Computed properties of InAu3O2 (Pmma)

InAu3O2 was built from InCu3O2 (Pmma; itself made from Cu2O by substitution) by replacing Cu by Au.

How was it computed?
PBE: plane-wave DFT, gave the structure
MACE-MPA-0: machine-learned potential, relaxed for itself
r2SCAN: meta-GGA DFT, relaxed for itself

Computing times, on virtual CPUs of a shared Intel Xeon (Granite Rapids) server
Method | k-points | One run
PBE | 4×5×6 | 1.7 min on 1 CPU
r2SCAN | 4×5×6 | 78 s on 1 CPU
MACE-MPA-0 | n/a | under 1 s on 1 CPU
One run is the wall time to compute the 12-atom cell from scratch, at fixed geometry with those k-points, plus any analysis of its bands, orbitals and charges, which differs between methods.

The density of states is a broadened average over interpolated bands, and can be 20% or more from the value at the Fermi level itself. A review of the runs doubts the density of states, as the average over energy may be far from the value at the Fermi level itself, and can even change the other way.

What does the calculation predict?
Property | Method and value
Formation energy (eV/atom) | PBE gives −0.100, MACE-MPA-0 gives −0.198, r2SCAN gives −0.134
Volume per atom (Å³) | PBE gives 20.14, MACE-MPA-0 gives 19.09, r2SCAN gives 19.24
Bulk modulus (GPa) | PBE gives 51
Density of states within 0.4 eV of E_F (states/eV per atom) | PBE gives 0.18, r2SCAN gives 0.16
Shear modulus (GPa) | PBE gives 5
Highest phonon at Γ (cm⁻¹) | PBE gives 520, MACE-MPA-0 gives 480

It has no band gap in PBE.

What is known of its stability?
At 0 K, PBE finds no imaginary vibration at the zone centre, though MACE-MPA-0 finds it unstable, with imaginary vibration at the zone centre (down to 40i cm⁻¹).

Where are the atoms?
The crystal is orthorhombic, Pmma (No. 51), with a = 7.673 Å, b = 6.228 Å, c = 5.057 Å. Its sites are O 2e (1/4, 0, 0.173), 2f (1/4, 1/2, 0.700); Au 4k (1/4, 0.253, 0.442), 2a (0, 0, 0); In 2b (0, 1/2, 0).